Relaxed structures: Na2S

In Na2S, every Na atom was replaced by K or Rb. Each began in the structure of Na2S, and the atoms and the lattice relaxed within its symmetry.

Na2S (P42/mnm), relaxed in HSE06 (VASP):
{"group": "P4_2/mnm", "cell": {"a": 6.117, "c": 4.389}, "sites": [["Na", "4f", 0.1881, 0.8119, 0.5], ["S", "2a", 0, 0, 0]]}

Na2S (P42/mnm), relaxed in PBEsol (VASP):
{"group": "P4_2/mnm", "cell": {"a": 6.092, "c": 4.372}, "sites": [["Na", "4f", 0.1884, 0.8116, 0.5], ["S", "2a", 0, 0, 0]]}

Na2S (P42/mnm), relaxed in r2SCAN (VASP):
{"group": "P4_2/mnm", "cell": {"a": 6.104, "c": 4.371}, "sites": [["Na", "4f", 0.189, 0.811, 0.5], ["S", "2a", 0, 0, 0]]}

Na2S (P42/mnm), relaxed in LDA (GPAW):
{"group": "P4_2/mnm", "cell": {"a": 5.988, "c": 4.311}, "sites": [["Na", "4f", 0.188, 0.812, 0.5], ["S", "2a", 0, 0, 0]]}

Na2S (P42/mnm), relaxed in OFR2 (VASP):
{"group": "P4_2/mnm", "cell": {"a": 6.132, "c": 4.328}, "sites": [["Na", "4f", 0.1889, 0.8111, 0.5], ["S", "2a", 0, 0, 0]]}

K2S (P42/mnm), relaxed in HSE06 (VASP):
{"group": "P4_2/mnm", "cell": {"a": 7.035, "c": 4.973}, "sites": [["K", "4f", 0.1884, 0.8116, 0.5], ["S", "2a", 0, 0, 0]]}

K2S (P42/mnm), relaxed in PBEsol (VASP):
{"group": "P4_2/mnm", "cell": {"a": 6.963, "c": 4.922}, "sites": [["K", "4f", 0.1884, 0.8116, 0.5], ["S", "2a", 0, 0, 0]]}

K2S (P42/mnm), relaxed in r2SCAN (VASP):
{"group": "P4_2/mnm", "cell": {"a": 7.014, "c": 4.993}, "sites": [["K", "4f", 0.1878, 0.8122, 0.5], ["S", "2a", 0, 0, 0]]}

K2S (P42/mnm), relaxed in LDA (GPAW):
{"group": "P4_2/mnm", "cell": {"a": 6.777, "c": 4.851}, "sites": [["K", "4f", 0.1875, 0.8125, 0.5], ["S", "2a", 0, 0, 0]]}

K2S (P42/mnm), relaxed in OFR2 (VASP):
{"group": "P4_2/mnm", "cell": {"a": 6.928, "c": 4.93}, "sites": [["K", "4f", 0.188, 0.812, 0.5], ["S", "2a", 0, 0, 0]]}

Rb2S (P42/mnm), unstable to distortion according to a learned potential, relaxed in HSE06 (VASP):
{"group": "P4_2/mnm", "cell": {"a": 7.4, "c": 5.206}, "sites": [["Rb", "4f", 0.1882, 0.8118, 0.5], ["S", "2a", 0, 0, 0]]}

Rb2S (P42/mnm), unstable to distortion according to a learned potential, relaxed in PBEsol (VASP):
{"group": "P4_2/mnm", "cell": {"a": 7.3, "c": 5.156}, "sites": [["Rb", "4f", 0.1878, 0.8122, 0.5], ["S", "2a", 0, 0, 0]]}

Rb2S (P42/mnm), unstable to distortion according to a learned potential, relaxed in r2SCAN (VASP):
{"group": "P4_2/mnm", "cell": {"a": 7.367, "c": 5.254}, "sites": [["Rb", "4f", 0.1872, 0.8128, 0.5], ["S", "2a", 0, 0, 0]]}

Rb2S (P42/mnm), unstable to distortion according to a learned potential, relaxed in LDA (GPAW):
{"group": "P4_2/mnm", "cell": {"a": 7.126, "c": 5.115}, "sites": [["Rb", "4f", 0.1865, 0.8135, 0.5], ["S", "2a", 0, 0, 0]]}

Rb2S (P42/mnm), unstable to distortion according to a learned potential, relaxed in OFR2 (VASP):
{"group": "P4_2/mnm", "cell": {"a": 7.268, "c": 5.185}, "sites": [["Rb", "4f", 0.1872, 0.8128, 0.5], ["S", "2a", 0, 0, 0]]}
